Relaxed structures: Cu2HgSnS4

In Cu2HgSnS4, one Sn atom in 4 was replaced by Ti or As. All runs used one cell of 32 atoms, in which the atoms and the lattice relaxed.

Ti substituting for Sn in Cu2HgSnS4 (I-42m), 1 in 4, relaxed in r2SCAN:
{"group": "I-4m2", "cell": {"a": 7.873, "c": 21.706}, "sites": [["Cu", "16j", 0.2464, 0.248, 0.6233], ["Hg", "4e", 0, 0, 0.2474], ["Hg", "4f", 0, 0.5, 0.5023], ["S", "8i", 0, 0.228, 0.5666], ["S", "8i", 0, 0.2413, 0.0702], ["S", "8i", 0, 0.258, 0.3201], ["S", "8i", 0, 0.2626, 0.8223], ["Sn", "2a", 0, 0, 0], ["Sn", "2c", 0, 0.5, 0.25], ["Sn", "2d", 0, 0.5, 0.75], ["Ti", "2b", 0, 0, 0.5]]}

Ti substituting for Sn in Cu2HgSnS4 (I-42m), 1 in 4, relaxed in PBEsol:
{"group": "I-4m2", "cell": {"a": 7.793, "c": 21.602}, "sites": [["Cu", "16j", 0.2466, 0.2479, 0.6234], ["Hg", "4e", 0, 0, 0.2473], ["Hg", "4f", 0, 0.5, 0.5022], ["S", "8i", 0, 0.2289, 0.567], ["S", "8i", 0, 0.2438, 0.0711], ["S", "8i", 0, 0.2554, 0.3209], ["S", "8i", 0, 0.2605, 0.8233], ["Sn", "2a", 0, 0, 0], ["Sn", "2c", 0, 0.5, 0.25], ["Sn", "2d", 0, 0.5, 0.75], ["Ti", "2b", 0, 0, 0.5]]}

Ti substituting for Sn in Cu2HgSnS4 (I-42m), 1 in 4, relaxed in r2SCAN+SOC:
{"group": "I-4m2", "cell": {"a": 7.857, "c": 21.722}, "sites": [["Cu", "16j", 0.2463, 0.248, 0.6233], ["Hg", "4e", 0, 0, 0.2475], ["Hg", "4f", 0, 0.5, 0.5022], ["S", "8i", 0, 0.2289, 0.5664], ["S", "8i", 0, 0.2419, 0.0701], ["S", "8i", 0, 0.2572, 0.3199], ["S", "8i", 0, 0.2619, 0.8221], ["Sn", "2a", 0, 0, 0], ["Sn", "2c", 0, 0.5, 0.25], ["Sn", "2d", 0, 0.5, 0.75], ["Ti", "2b", 0, 0, 0.5]]}

Ti substituting for Sn in Cu2HgSnS4 (I-42m), 1 in 4, relaxed in HSE06:
{"group": "I-4m2", "cell": {"a": 7.912, "c": 21.789}, "sites": [["Cu", "16j", 0.2463, 0.2482, 0.6236], ["Hg", "4e", 0, 0, 0.2479], ["Hg", "4f", 0, 0.5, 0.5008], ["S", "8i", 0, 0.228, 0.5646], ["S", "8i", 0, 0.2396, 0.0687], ["S", "8i", 0, 0.259, 0.3183], ["S", "8i", 0, 0.2631, 0.8202], ["Sn", "2a", 0, 0, 0], ["Sn", "2c", 0, 0.5, 0.25], ["Sn", "2d", 0, 0.5, 0.75], ["Ti", "2b", 0, 0, 0.5]]}

Ti substituting for Sn in Cu2HgSnS4 (I-42m), 1 in 4, relaxed in HISS:
{"group": "I-4m2", "cell": {"a": 7.875, "c": 21.719}, "sites": [["Cu", "16j", 0.2467, 0.2485, 0.6238], ["Hg", "4e", 0, 0, 0.2482], ["Hg", "4f", 0, 0.5, 0.5006], ["S", "8i", 0, 0.2285, 0.5642], ["S", "8i", 0, 0.239, 0.068], ["S", "8i", 0, 0.2597, 0.3176], ["S", "8i", 0, 0.2633, 0.8192], ["Sn", "2a", 0, 0, 0], ["Sn", "2c", 0, 0.5, 0.25], ["Sn", "2d", 0, 0.5, 0.75], ["Ti", "2b", 0, 0, 0.5]]}

As substituting for Sn in Cu2HgSnS4 (I-42m), 1 in 4, relaxed in r2SCAN:
{"group": "I-4m2", "cell": {"a": 7.89, "c": 21.782}, "sites": [["As", "2b", 0, 0, 0.5], ["Cu", "16j", 0.2462, 0.2486, 0.6236], ["Hg", "4e", 0, 0, 0.2485], ["Hg", "4f", 0, 0.5, 0.5017], ["S", "8i", 0, 0.2354, 0.5697], ["S", "8i", 0, 0.2407, 0.0703], ["S", "8i", 0, 0.259, 0.3202], ["S", "8i", 0, 0.2614, 0.8216], ["Sn", "2a", 0, 0, 0], ["Sn", "2c", 0, 0.5, 0.25], ["Sn", "2d", 0, 0.5, 0.75]]}

As substituting for Sn in Cu2HgSnS4 (I-42m), 1 in 4, relaxed in PBEsol:
{"group": "I-4m2", "cell": {"a": 7.815, "c": 21.666}, "sites": [["As", "2b", 0, 0, 0.5], ["Cu", "16j", 0.2469, 0.2481, 0.6238], ["Hg", "4e", 0, 0, 0.248], ["Hg", "4f", 0, 0.5, 0.5014], ["S", "8i", 0, 0.2367, 0.5701], ["S", "8i", 0, 0.2432, 0.0712], ["S", "8i", 0, 0.2562, 0.3209], ["S", "8i", 0, 0.2596, 0.8228], ["Sn", "2a", 0, 0, 0], ["Sn", "2c", 0, 0.5, 0.25], ["Sn", "2d", 0, 0.5, 0.75]]}

As substituting for Sn in Cu2HgSnS4 (I-42m), 1 in 4, relaxed in r2SCAN+SOC:
{"group": "I-4m2", "cell": {"a": 7.874, "c": 21.797}, "sites": [["As", "2b", 0, 0, 0.5], ["Cu", "16j", 0.2463, 0.2486, 0.6237], ["Hg", "4e", 0, 0, 0.2485], ["Hg", "4f", 0, 0.5, 0.5017], ["S", "8i", 0, 0.2363, 0.5695], ["S", "8i", 0, 0.2414, 0.0701], ["S", "8i", 0, 0.2583, 0.3201], ["S", "8i", 0, 0.2606, 0.8214], ["Sn", "2a", 0, 0, 0], ["Sn", "2c", 0, 0.5, 0.25], ["Sn", "2d", 0, 0.5, 0.75]]}
